Computed properties of CaCdF4 (Pmmn)

The starting structure is that of CaF2 (Fm-3m), with 1/2 of the Ca replaced by Cd in one ordered arrangement.

How was it computed?
The geometry is from PBE (VASP, 520 eV cutoff) under symmetry constraints. Single-point runs followed with the hybrid PBE0@PBE (GPAW). Values from the machine-learned potential PET-MAD-S 1.6 follow a separate relaxation.

Computing times, on virtual CPUs of a shared server
Method | k-points | One run
PBE (VASP) | 7×5×4 | not given
GLLB-SC (GPAW) | 7×5×4 | 6.7 min on 2 CPUs
PBE0@PBE (GPAW) | 4×3×2 | 4.8 min on 2 CPUs
PET-MAD-S 1.6 | n/a | under 1 s on 1 CPU
One run is the wall time to compute the 12-atom cell from scratch, at fixed geometry with those k-points, plus any analysis of its bands, orbitals and charges, which differs between methods.

Where are the atoms?
The crystal is orthorhombic (Pmmn). Its primitive cell in JSON:
{"lattice_angstrom": [[3.8876, 0.0, 0.0], [0.0, 5.5056, 0.0], [0.0, 0.0, 7.7952]], "species": ["F", "F", "F", "F", "F", "F", "F", "F", "Ca", "Ca", "Cd", "Cd"], "fractional": [[0.5, 0.25, 0.625], [0.5, 0.75, 0.625], [0.0, 0.75, 0.375], [0.0, 0.25, 0.375], [0.5, 0.2503, 0.1252], [0.5, 0.7497, 0.1252], [0.0, 0.7503, 0.8748], [0.0, 0.2497, 0.8748], [0.0, 0.0, 0.1251], [0.5, 0.5, 0.8749], [0.0, 0.0, 0.624], [0.5, 0.5, 0.376]]}

What does the calculation predict?
Band gap (eV): PBE gives 4.13, PBE0@PBE gives 6.99
Formation energy (eV/atom): PBE gives −3.055, PET-MAD-S 1.6 gives −3.396
Volume per atom (Å³): PBE gives 13.90, PET-MAD-S 1.6 gives 13.22
Bulk modulus (GPa): PBE gives 86, PET-MAD-S 1.6 gives 97
Harmonic-mean electron mass (m_e): PBE gives 0.566

In PBE the gap is nearly direct; the valence edge is mainly F p.

What is known of its stability?
At 0 K, PBE finds no imaginary vibration at the zone centre.